Orthorhombic Ir2GeSb from first principles

This crystal was derived from Rh2GeSb (Pmc21) by replacing Rh by Ir.

The geometry is from r2SCAN (our DFT code, 500 eV cutoff) under symmetry constraints. Values from PBEsol (our DFT code) and the machine-learned potential PET-OMAD-S follow a separate relaxation.

Computing times, on virtual CPUs of a shared AMD EPYC server
Method | k-points | One run
r2SCAN (our DFT code) | 10×6×6 | 2.6 min on 1 CPU
PBEsol (our DFT code) | 10×6×6 | 1.8 min on 1 CPU
TPSS (VASP) | 10×6×6 | not given
HSE06 (our DFT code) | 8×5×5 | 93 s on 6 CPUs
HISS+SOC (our DFT code) | 8×5×5 | 4.3 min on 16 CPUs
PET-OMAD-S | n/a | under 1 s on 1 CPU
One run is the wall time to compute the 8-atom cell from scratch, at fixed geometry with those k-points, plus any analysis of its bands, orbitals and charges, which differs between methods.

The resistivity is only the part that phonons cause in a perfect, ordered crystal, by the Boltzmann equation with harmonic phonons and no thermal expansion. In tests, half of 74 compounds measured 1.1 to 2 times r2SCAN's value, or 1.2 to 2.1 times PBEsol's, in part from their defects. A quarter measured more, carbides often several times as much, and a few about a third less than was computed. Spin-orbit coupling is left out, and can matter with Ir: in tests with Ta, W, Re, Ir and Pt, leaving it out put the resistivity 4 to 36% low. The mean over directions is the inverse of the mean conductivity, and is near a polycrystal's value.

Property | Method and value
Formation energy (eV/atom) | r2SCAN gives −0.283, PBEsol gives −0.254, PET-OMAD-S gives −0.238
Volume per atom (Å³) | r2SCAN gives 17.43, PBEsol gives 17.17, PET-OMAD-S gives 17.12
Resistivity from phonons at 300 K (mean over directions), in μΩ cm | r2SCAN gives 20.1, PBEsol gives 20.4
Bulk modulus (GPa) | PBEsol gives 177, PET-OMAD-S gives 165

It has no band gap in r2SCAN. It has none in HSE06 or HISS+SOC either.

At 0 K, r2SCAN finds no imaginary vibration in a supercell of 128 atoms.

The crystal is orthorhombic (Pmc21). Its primitive cell in POSCAR format:
Ir2GeSb
1.0
3.792 0 0
0 6.4706 0
0 0 5.6832
Ge Ir Sb
2 4 2
Direct
0 0.3539 0.285
0 0.6461 0.785
0 0.0718 0.0095
0 0.9282 0.5095
0.5 0.469 0.9859
0.5 0.531 0.4859
0.5 0.1611 0.6804
0.5 0.8389 0.1804